Computed properties of ScZrZn4Ga2 (P-6m2)

ScZrZn4Ga2 was built from ScZrPd4Ga2 (P-6m2) by replacing Pd by Zn.

We optimised the atoms and lattice with plane-wave r2SCAN in our DFT code, keeping the symmetry. For comparison we relaxed it with PBEsol (our DFT code).

Computing times, on virtual CPUs of a shared Intel Xeon server
Method | k-points | One run
r2SCAN (our DFT code) | 10×10×5 | 95 s on 1 CPU
PBEsol (our DFT code) | 10×10×5 | 69 s on 1 CPU
mBEEF (VASP) | 10×10×5 | not given
r2SCAN+SOC (our DFT code) | 10×10×5 | 2.5 min on 2 CPUs
HSE06 (our DFT code) | 8×8×4 | 2.1 min on 4 CPUs
HSEsol (our DFT code) | 8×8×4 | 2.2 min on 4 CPUs
One run is the wall time to compute the 8-atom cell from scratch, at fixed geometry with those k-points, plus any analysis of its bands, orbitals and charges, which differs between methods.

The resistivity is only the part that phonons cause in a perfect, ordered crystal, by the Boltzmann equation with harmonic phonons and no thermal expansion. In tests, half of 74 compounds measured 1.1 to 2 times r2SCAN's value, or 1.2 to 2.1 times PBEsol's, in part from their defects. A quarter measured more, carbides often several times as much, and a few about a third less than was computed. With a mean free path under about 3 nm a real metal's resistivity begins to saturate. That is left out, and may be why PBEsol puts titanium's and vanadium's about 25% high. The mean over directions is the inverse of the mean conductivity, and is near a polycrystal's value.

Method | Formation energy (eV/atom) | Volume per atom (Å³) | Resistivity from phonons at 300 K (mean over directions), in μΩ cm | Bulk modulus (GPa)
r2SCAN | −0.273 | 16.68 | n/a | n/a
PBEsol | −0.261 | 16.35 | 78.8 | 97

It has no band gap in r2SCAN. It has none in HSE06 or HSEsol either.

At 0 K, r2SCAN finds an imaginary vibration in a supercell of 256 atoms, which may only come from too few k-points, though PBEsol finds no imaginary vibration in a supercell of 256 atoms.

data_ScZrZn4Ga2
_symmetry_space_group_name_H-M 'P-6m2'
_symmetry_Int_Tables_number 187
_cell_length_a 4.222
_cell_length_b 4.222
_cell_length_c 8.643
_cell_angle_alpha 90
_cell_angle_beta 90
_cell_angle_gamma 120
loop_
_atom_site_label
_atom_site_fract_x
_atom_site_fract_y
_atom_site_fract_z
Sc1 0.6667 0.3333 0
Ga1 0.3333 0.6667 0.2538
Zr1 0 0 0.5
Zn1 0.6667 0.3333 0.3391
Zn2 0 0 0.1558